Relaxed structures: BaIrGe3

In BaIrGe3, a fraction x of the Ba atoms was replaced by Sr. Every composition used one cell of 10 atoms with 2 of these sites, and the atoms and the lattice relaxed.

BaIrGe3 (Fmm2), relaxed in r2SCAN (our DFT code):
{"group": "Fmm2", "cell": {"a": 6.442, "b": 6.461, "c": 10.236}, "sites": [["Ba", "4a", 0, 0, 0.9997], ["Ge", "4a", 0, 0, 0.411], ["Ge", "8b", 0.25, 0.25, 0.2528], ["Ir", "4a", 0, 0, 0.6513]]}

BaIrGe3 (Fmm2), relaxed in PBEsol (our DFT code):
{"group": "Fmm2", "cell": {"a": 6.382, "b": 6.397, "c": 10.174}, "sites": [["Ba", "4a", 0, 0, 0.9995], ["Ge", "4a", 0, 0, 0.4107], ["Ge", "8b", 0.25, 0.25, 0.2533], ["Ir", "4a", 0, 0, 0.6508]]}

BaIrGe3 (Fmm2), relaxed in SOGGA11 (VASP):
{"group": "Fmm2", "cell": {"a": 6.467, "b": 6.482, "c": 10.302}, "sites": [["Ba", "4a", 0, 0, 0.9995], ["Ge", "4a", 0, 0, 0.4114], ["Ge", "8b", 0.25, 0.25, 0.2525], ["Ir", "4a", 0, 0, 0.6516]]}

BaIrGe3 (Fmm2), relaxed in HSE06 (our DFT code):
{"group": "Fmm2", "cell": {"a": 6.408, "b": 6.427, "c": 10.24}, "sites": [["Ba", "4a", 0, 0, 0.9991], ["Ge", "4a", 0, 0, 0.4125], ["Ge", "8b", 0.25, 0.25, 0.2524], ["Ir", "4a", 0, 0, 0.6514]]}

BaSrIr2Ge6 (Amm2), relaxed in SOGGA11 (VASP):
{"group": "Amm2", "cell": {"a": 6.447, "b": 6.431, "c": 10.256}, "sites": [["Ba", "2b", 0.5, 0, 0.4997], ["Ge", "2a", 0, 0, 0.412], ["Ge", "2b", 0.5, 0, 0.9107], ["Ge", "8f", 0.2488, 0.2485, 0.2527], ["Ir", "2a", 0, 0, 0.652], ["Ir", "2b", 0.5, 0, 0.1497], ["Sr", "2a", 0, 0, 0.0003]]}

BaSrIr2Ge6 (Amm2), relaxed in HSE06 (our DFT code):
{"group": "Amm2", "cell": {"a": 6.378, "b": 6.356, "c": 10.172}, "sites": [["Ba", "2b", 0.5, 0, 0.4997], ["Ge", "2a", 0, 0, 0.4134], ["Ge", "2b", 0.5, 0, 0.9116], ["Ge", "8f", 0.2478, 0.2475, 0.2527], ["Ir", "2a", 0, 0, 0.6519], ["Ir", "2b", 0.5, 0, 0.1492], ["Sr", "2a", 0, 0, 0.9985]]}

SrIrGe3 (Fmm2), relaxed in SOGGA11 (VASP):
{"group": "Fmm2", "cell": {"a": 6.402, "b": 6.41, "c": 10.217}, "sites": [["Ge", "4a", 0, 0, 0.4115], ["Ge", "8b", 0.25, 0.25, 0.2528], ["Ir", "4a", 0, 0, 0.6501], ["Sr", "4a", 0, 0, 0.0004]]}
